Relaxed structures: IrPt4Pd3

One point defect at a time was put into IrPt4Pd3: Pd vacancy (next to 4 Pd and 8 Pt); Pd-on-Ir antisite. The perfect cell has 32 atoms. Its lattice was held, and the atoms relaxed.

A neutral Pd vacancy (next to 4 Pd and 8 Pt) in IrPt4Pd3 (C2/m), 32-atom cell, relaxed in r2SCAN:
31
Lattice="-7.7975 0 0 0 7.7975 0 -1.9494 -1.9494 -7.875" pbc="T T T"
Pd -3.903 0.006 -7.866
Ir -5.848 1.95 -7.855
Pd -7.792 3.894 -7.866
Pd -3.905 3.893 -7.853
Pt -5.854 -0.015 -5.917
Pt -1.945 -0.032 -5.931
Pt -7.813 1.943 -5.917
Pt -3.883 1.945 -5.915
Pt -5.852 3.914 -5.915
Pt -1.946 3.932 -5.932
Pt -7.83 5.852 -5.931
Pt -3.866 5.852 -5.932
Pd -5.848 1.949 -3.964
Pd -1.949 1.949 -3.964
Pd -5.848 5.849 -3.964
Pd -7.869 -0.072 -3.895
Pd -3.829 -0.071 -3.914
Pd -7.869 3.968 -3.914
Pd -3.828 3.97 -3.923
Pt -5.843 -0.012 -1.955
Pt -7.81 1.954 -1.955
Pt -3.885 1.958 -1.963
Pt -5.84 3.912 -1.963
Pt -1.956 -0.029 -1.937
Pt -1.957 3.93 -1.947
Pt -7.826 5.842 -1.937
Pt -3.868 5.84 -1.947
Ir -3.898 0 -0.024
Ir -0.001 -0.001 -0.003
Pd -5.843 1.954 -0.017
Ir -7.797 3.899 -0.024

A neutral Pd vacancy (next to 4 Pd and 8 Pt) in IrPt4Pd3 (C2/m), 32-atom cell, relaxed in PBEsol:
31
Lattice="-7.7542 0 0 0 7.7542 0 -1.9386 -1.9386 -7.8141" pbc="T T T"
Pd -3.88 0.004 -7.805
Ir -5.815 1.939 -7.799
Pd -7.75 3.874 -7.805
Pd -3.882 3.873 -7.797
Pt -5.821 -0.013 -5.867
Pt -1.935 -0.031 -5.878
Pt -7.767 1.934 -5.867
Pt -3.864 1.935 -5.867
Pt -5.819 3.891 -5.867
Pt -1.935 3.908 -5.88
Pt -7.785 5.819 -5.878
Pt -3.846 5.819 -5.88
Pd -7.819 -0.065 -3.873
Pd -3.814 -0.065 -3.888
Pd -5.815 1.939 -3.928
Pd -1.938 1.938 -3.927
Pd -7.819 3.94 -3.888
Pd -3.813 3.941 -3.897
Pd -5.816 5.816 -3.927
Pt -3.865 1.946 -1.95
Pt -5.808 3.889 -1.95
Pt -5.811 -0.011 -1.943
Pt -1.944 -0.028 -1.929
Pt -7.765 1.943 -1.943
Pt -1.945 3.906 -1.938
Pt -7.782 5.81 -1.929
Pt -3.848 5.809 -1.938
Ir -3.877 0 -0.02
Ir -0.001 -0.001 -0.003
Pd -5.812 1.942 -0.013
Ir -7.754 3.877 -0.02

A neutral Pd-on-Ir antisite in IrPt4Pd3 (C2/m), 32-atom cell, relaxed in r2SCAN:
{"group": "C2/m", "cell": {"a": 11.027, "b": 11.027, "c": 8.344, "beta": 109.29}, "sites": [["Ir", "2b", 0, 0.5, 0], ["Ir", "4e", 0.25, 0.25, 0], ["Pd", "2a", 0, 0, 0], ["Pd", "4g", 0, 0.2501, 0], ["Pd", "4i", 0.1237, 0.5, 0.496], ["Pd", "4i", 0.1239, 0, 0.4951], ["Pd", "4i", 0.2496, 0, 0.998], ["Pd", "8j", 0.1254, 0.2502, 0.5013], ["Pt", "8j", 0.0638, 0.1263, 0.7515], ["Pt", "8j", 0.064, 0.3754, 0.7551], ["Pt", "8j", 0.1861, 0.375, 0.246], ["Pt", "8j", 0.1883, 0.1256, 0.2474]]}

A neutral Pd-on-Ir antisite in IrPt4Pd3 (C2/m), 32-atom cell, relaxed in PBEsol:
{"group": "C2/m", "cell": {"a": 10.966, "b": 10.966, "c": 8.281, "beta": 109.33}, "sites": [["Ir", "2b", 0, 0.5, 0], ["Ir", "4e", 0.25, 0.25, 0], ["Pd", "2a", 0, 0, 0], ["Pd", "4g", 0, 0.2503, 0], ["Pd", "4i", 0.124, 0.5, 0.4969], ["Pd", "4i", 0.1241, 0, 0.496], ["Pd", "4i", 0.2498, 0, 0.9983], ["Pd", "8j", 0.1253, 0.2502, 0.501], ["Pt", "8j", 0.0636, 0.1262, 0.7512], ["Pt", "8j", 0.0637, 0.3753, 0.7542], ["Pt", "8j", 0.1863, 0.375, 0.2467], ["Pt", "8j", 0.1881, 0.1256, 0.2478]]}
